InGaAl2Se6 (P1)

InGaAl2Se6 was derived from GaAlSe3 (Cc; itself made from Ga2Se3 by substitution) by replacing 50% of the Ga by In in an ordered pattern.

VASP relaxed the cell in PBEsol, with PBE PAW potentials (Al, Ga_d, Se, In_d), a 450 eV cutoff, Gaussian smearing of 0.02 eV. That geometry also served for G0W0@PBE (VASP). A copy was also relaxed with the machine-learned potential MACE-MPA-0.

Computing times, on virtual CPUs of a shared server
Method | k-points | One run
PBEsol (VASP) | 4×4×4 | not given
r2SCAN+D3(BJ) (GPAW) | 4×4×4 | 4.6 min on 6 CPUs
HSE06 (VASP) | 3×3×2 | not given
G0W0@PBE (VASP) | 2×2×2 | not given
MACE-MPA-0 | n/a | under 1 s on 1 CPU
One run is the wall time to compute the 10-atom cell from scratch, at fixed geometry with those k-points, plus any analysis of its bands, orbitals and charges, which differs between methods.

The G0W0@PBE gap is rough, as its k-mesh is coarse.

Method | Band gap (eV) | Formation energy (eV/atom) | Volume per atom (Å³) | Bulk modulus (GPa)
PBEsol | 1.27 | −0.661 | 25.57 | 30
G0W0@PBE | 2.33 | n/a | n/a | n/a
MACE-MPA-0 | n/a | −0.711 | 27.23 | 29

In PBEsol the gap is nearly direct; the valence edge is mainly Se p.

At 0 K, PBEsol finds no imaginary vibration at the zone centre.

The crystal is triclinic (P1). Its primitive cell in JSON:
{"lattice_angstrom": [[3.3482, -5.9338, 0.0389], [3.3841, 5.9545, 0.0728], [-2.0401, 0.0117, 6.355]], "species": ["Al", "Al", "In", "Ga", "Se", "Se", "Se", "Se", "Se", "Se"], "fractional": [[0.419, 0.5888, 0.5032], [0.5788, 0.4146, 0.9967], [0.723, 0.2159, 0.4941], [0.2175, 0.7224, 0.9916], [0.2636, 0.4241, 0.1229], [0.3954, 0.2589, 0.6213], [0.7915, 0.931, 0.644], [0.9459, 0.7709, 0.1376], [0.1161, 0.6379, 0.609], [0.609, 0.0952, 0.0845]]}